Computed properties of Zn6Se2TeS3 (P1)

This crystal was modelled from Zn3SeTe2 (Cc) by replacing 75% of the Te by S in an ordered pattern.

Our DFT code relaxed the cell in PBEsol, with our DFT code's soft PAW datasets, plane waves to 420 eV, Gaussian smearing of 0.02 eV. That geometry also served for the hybrid HSE06 (our DFT code). A copy was also relaxed with the machine-learned potential SevenNet-0+D3(BJ).

Computing times, on virtual CPUs of a shared AMD EPYC server
Method | k-points | One run
PBEsol (our DFT code) | 5×5×4 | 1.9 min on 1 CPU
mTASK (VASP) | 5×5×4 | not given
r2SCAN (our DFT code) | 5×5×4 | 1.8 min on 1 CPU
HSE06 (our DFT code) | 3×3×2 | 2 min on 1 CPU
DSH (our DFT code) | 3×3×2 | 2.3 min on 1 CPU
SevenNet-0+D3(BJ) | n/a | under 1 s on 1 CPU
One run is the wall time to compute the 12-atom cell from scratch, at fixed geometry with those k-points, plus any analysis of its bands, orbitals and charges, which differs between methods. One run of DSH (our DFT code) leaves out the run for its permittivity.

Spin-orbit coupling is left out of the properties listed below, though the crystal holds Te. The formation energy's elemental references include the S8 molecule.

Method | Band gap (eV) | Formation energy (eV/atom) | Volume per atom (Å³) | Mean static permittivity
PBEsol | 1.34 | −0.680 | 21.55 | 10.1
HSE06 | 2.56 | n/a | n/a | n/a
SevenNet-0+D3(BJ) | n/a | −0.700 | 21.87 | n/a

In PBEsol the gap is direct; the valence edge is mainly Te p, Se p and S p.

At 0 K, PBEsol finds no imaginary vibration at the zone centre. Its PBEsol energy of mixing from Zn3SeTe2 and Zn3SeS2 in the Cc structure is +19 meV/atom.

data_Zn6Se2TeS3
_symmetry_space_group_name_H-M 'P1'
_symmetry_Int_Tables_number 1
_cell_length_a 6.81
_cell_length_b 6.816
_cell_length_c 6.819
_cell_angle_alpha 60.02
_cell_angle_beta 80.46
_cell_angle_gamma 70.63
loop_
_atom_site_label
_atom_site_fract_x
_atom_site_fract_y
_atom_site_fract_z
Zn1 0.98 0.1085 0.8197
Zn2 0.4871 0.9548 0.1466
Zn3 0.5028 0.2429 0.4862
Zn4 0.9631 0.7646 0.515
Zn5 0.9939 0.4151 0.1684
Zn6 0.5011 0.5764 0.8641
Se1 0.8644 0.8035 0.1625
Se2 0.3618 0.9715 0.8262
S1 0.8634 0.4629 0.844
S2 0.3611 0.3024 0.1678
Te1 0.3638 0.6336 0.5034
S3 0.8644 0.1369 0.496